Crystal record: LiAgPb2I6 (R3)

This crystal was built from LiAgPb2Cl6 (R3) by replacing Cl by I.

The geometry is from r2SCAN (our DFT code, 500 eV cutoff) under symmetry constraints. Single-point runs followed with the hybrid HSE06 (VASP). Values from PBEsol (our DFT code) follow a separate relaxation.

Computing times, on virtual CPUs of a shared AMD EPYC server
Method | k-points | One run
r2SCAN (our DFT code) | 5×5×5 | 2.8 min on 1 CPU
PBEsol (our DFT code) | 5×5×5 | 1.9 min on 1 CPU
SCAN (VASP) | 5×5×5 | not given
TASK (VASP) | 5×5×5 | not given
PBE0-1/3 (VASP) | 3×3×3 | not given
HSE06 (VASP) | 3×3×3 | not given
One run is the wall time to compute the 10-atom cell from scratch, at fixed geometry with those k-points, plus any analysis of its bands, orbitals and charges, which differs between methods.

Spin-orbit coupling is left out of the properties listed below, though the crystal holds I and Pb. The formation energy's elemental references include the I2 molecule.

The crystal is trigonal, R3 (No. 146, hexagonal axes), with a = 7.867 Å, c = 21.398 Å. Its sites are Li 3a (0, 0, 0.0062); I 9b (0.0016, 0.3699, 0.2641), 9b (0.2954, 0.3265, 0.0969); Ag 3a (0, 0, 0.5075); Pb 3a (0, 0, 0.1941), 3a (0, 0, 0.6933). Li has 6 I at 2.98 to 3.13 Å; Ag has 6 I at 3.03 to 3.14 Å; Pb has 6 I at 3.22 to 3.27 Å.

At 0 K, r2SCAN finds no imaginary vibration at the zone centre.

Band gap (eV): r2SCAN gives 2.79, HSE06 gives 3.13, PBEsol gives 2.33
Formation energy (eV/atom): r2SCAN gives −0.907, PBEsol gives −0.808
Volume per atom (Å³): r2SCAN gives 38.23, PBEsol gives 36.07
Mean static permittivity: r2SCAN gives 20.9, PBEsol gives 18.3
Bulk modulus (GPa): PBEsol gives 22
Harmonic-mean electron mass (m_e): r2SCAN gives 0.669, PBEsol gives 0.770

In r2SCAN the valence edge is mainly I p; the conduction edge is mainly Pb p. PBE0-1/3 typically makes a semiconductor's gap 1.1 eV too wide. The hybrid PBE0-1/3 in the program VASP disagrees on the band gap, giving 4.17 eV.